Crystal record: CuIn2Bi2 (I4mm)

The starting structure is that of In (I4/mmm), with 1/5 of the In replaced by Cu and 2/5 of the In replaced by Bi in one ordered arrangement.

Method
Structure relaxed by PBE+D3(BJ) in the program VASP.

Computing times, on virtual CPUs of a shared server
Method | k-points | One run
PBE+D3(BJ) (VASP) | 11×11×11 | 2.5 min on 4 CPUs
r2SCAN (VASP) | 11×11×11 | 13 min on 4 CPUs
One run is the wall time to compute the 5-atom cell from scratch, at fixed geometry with those k-points, plus any analysis of its bands, orbitals and charges, which differs between methods.

A machine-learned potential finds that this structure, once disturbed, distorts and gains at least 32 meV per atom. The density of states is a broadened average over interpolated bands, and can be 20% or more from the value at the Fermi level itself.

Structure
The crystal is tetragonal (I4mm). Its primitive cell in extended XYZ format, in Å:
5
Lattice="2.3283 2.3283 0 -2.3283 2.3283 0 2.3283 0 11.3758" pbc="T T T"
Cu 0 2.328 6.967
In 0 2.328 11.08
In 2.328 2.328 8.616
Bi 0 2.328 2.307
Bi 2.328 2.328 5.158

Properties
Method | Formation energy (eV/atom) | Volume per atom (Å³) | Density of states at E_F (states/eV per atom)
PBE+D3(BJ) | 0.113 | 24.67 | 0.51

It has no band gap in PBE+D3(BJ).

Stability
In PBE+D3(BJ) it is unstable against its elements.